AgCu8In3 (R3m)

The starting structure is a calculated one from the Alexandria database (agm005983469).

VASP relaxed the cell in r2SCAN, with PBE PAW potentials (Cu, Ag, In_d), a 500 eV cutoff, Gaussian smearing of 0.1 eV. A copy was also relaxed with PBEsol (Quantum ESPRESSO) and the machine-learned potential PET-OMat-S.

Computing times, on virtual CPUs of a shared Intel Xeon server
Method | k-points | One run
r2SCAN (VASP) | 8×8×8 | not given
r2SCAN (GPAW) | 8×8×8 | 12 min on 8 CPUs
PBEsol (Quantum ESPRESSO) | 8×8×8 | not given
PET-OMat-S | n/a | under 1 s on 1 CPU
One run is the wall time to compute the 12-atom cell from scratch, at fixed geometry with those k-points, plus any analysis of its bands, orbitals and charges, which differs between methods.

The density of states is a broadened average over interpolated bands, and can be 20% or more from the value at the Fermi level itself.

Formation energy (eV/atom): r2SCAN gives −0.010, PBEsol gives −0.014, PET-OMat-S gives −0.012
Volume per atom (Å³): r2SCAN gives 14.42, PBEsol gives 14.08, PET-OMat-S gives 14.83
Bulk modulus (GPa): PET-OMat-S gives 104
Density of states within 0.4 eV of E_F (states/eV per atom): r2SCAN gives 0.36, PBEsol gives 0.37

It has no band gap in r2SCAN, and the states at the Fermi level are mainly Cu d and Cu p.

At 0 K, PET-OMat-S finds no imaginary vibration in a supercell of 48 atoms.

The crystal is trigonal (R3m). Its primitive cell in fractional coordinates:
a, b, c = 4.939, 4.939, 8.671 Å; α, β, γ = 106.55°, 90°, 120°
Cu 0.0001 0.0001 0.0002
Cu 0.4998 0.9995 0.4993
Cu 0.7496 0.9992 0.2487
Cu 0.2496 0.9992 0.2487
Cu 0.2496 0.4991 0.2487
Cu 0.2494 0.0002 0.7509
Cu 0.7507 0.0002 0.7509
Cu 0.7507 0.5015 0.7509
Ag 0.3142 0.6283 0.9425
In 0.1937 0.3874 0.5811
In 0.6832 0.3664 0.0497
In 0.8099 0.6197 0.4296